Computed properties of CrIn2Se2S2 (Imma)

CrIn2Se2S2 was modelled from CrIn2Se4 (Imma) by replacing 50% of the Se by S in an ordered pattern.

The geometry is from PBEsol (420 eV cutoff) under symmetry constraints. Single-point runs followed with the hybrid HSE06. Values from the machine-learned potential PET-OMat-S follow a separate relaxation.

Computing times, on virtual CPUs of a shared Intel Xeon server
Method | k-points | One run
PBEsol | 5×5×5 | 89 s on 6 CPUs
r2SCAN | 5×5×5 | 2 min on 4 CPUs
HSE06 | 5×5×5 | 3.3 min on 16 CPUs
PET-OMat-S | n/a | under 1 s on 1 CPU
PBEsol+DMFT (w2dynamics) | 6×6×6 | not given
One run is the wall time to compute the 14-atom cell from scratch, at fixed geometry with those k-points, plus any analysis of its bands, orbitals and charges, which differs between methods. DMFT's k-points and times are for primitive cells, which can have fewer atoms, and one run covers its bands and all the iterations of its loop.

The formation energy's elemental references include the S8 molecule. HSE06 tends to make a metal's bands too wide and its moments too large, so a GGA is often nearer to measurement. Bulk CrIn2Se2S2 was computed with parallel spins. At its relaxed geometry under PBEsol, the lower of two antiparallel starts ends about 25 meV per magnetic atom higher, and no other order was tried.

The crystal is orthorhombic (Imma). Its primitive cell in POSCAR format:
CrIn2Se2S2
1.0
-3.8054 3.9349 5.3542
3.8054 -3.9349 5.3542
3.8054 3.9349 -5.3542
Cr Se S In
2 4 4 4
Direct
0 0.5 0
0 0 0.5
0.7888 0.2525 0.5362
0.2112 0.7475 0.4638
0.2163 0.2525 0.9638
0.7837 0.7475 0.0362
0.7787 0.26 0.9814
0.2213 0.74 0.0186
0.7787 0.7973 0.5186
0.2213 0.2027 0.4814
0.5 0 0.5
0 0 0
0.3615 0.6115 0.75
0.6385 0.3885 0.25

Property | Method and value
Formation energy (eV/atom) | PBEsol gives −0.520, PET-OMat-S gives −0.526
Spin moment per atom (μB) | PBEsol gives 0.45, HSE06 gives 0.51
Volume per atom (Å³) | PBEsol gives 22.91, PET-OMat-S gives 24.21
Bulk modulus (GPa) | PET-OMat-S gives 52

It has no band gap in PBEsol. It has none in HSE06 either. r2SCAN in a DFT program disagrees on the formation energy, giving −0.759 eV/atom. Dynamical mean-field theory (PBEsol+DMFT in w2dynamics; U = 4.5 eV and J = 0.7 eV on Cr d; a static U of 3 eV on S p and 3 eV on Se p) describes the paramagnet at 600 K. Such results depend on U and J, and some true Mott insulators stay metals. The paramagnet is a bad metal, in which d electrons of Cr scatter too strongly to form quasiparticles, so it has no mass enhancement. It has unscreened d moments of up to 3.6 μB.

At 0 K, PET-OMat-S finds no imaginary vibration at the zone centre.